Relaxed structures: Hf2Ag

In Hf2Ag, every Ag atom was replaced by Li, Zn or Au. Each began in the structure of Hf2Ag, and the atoms and the lattice relaxed within its symmetry.

Hf2Zn (I4/mmm), relaxed in PBEsol (VASP):
{"group": "I4/mmm", "cell": {"a": 3.193, "c": 11.191}, "sites": [["Hf", "4e", 0, 0, 0.3415], ["Zn", "2a", 0, 0, 0]]}

Hf2Li (I4/mmm), held on the lattice of Hf2Ag, relaxed in PBEsol (VASP):
{"group": "I4/mmm", "cell": {"a": 3.174, "c": 11.812}, "sites": [["Hf", "4e", 0, 0, 0.3325], ["Li", "2a", 0, 0, 0]]}
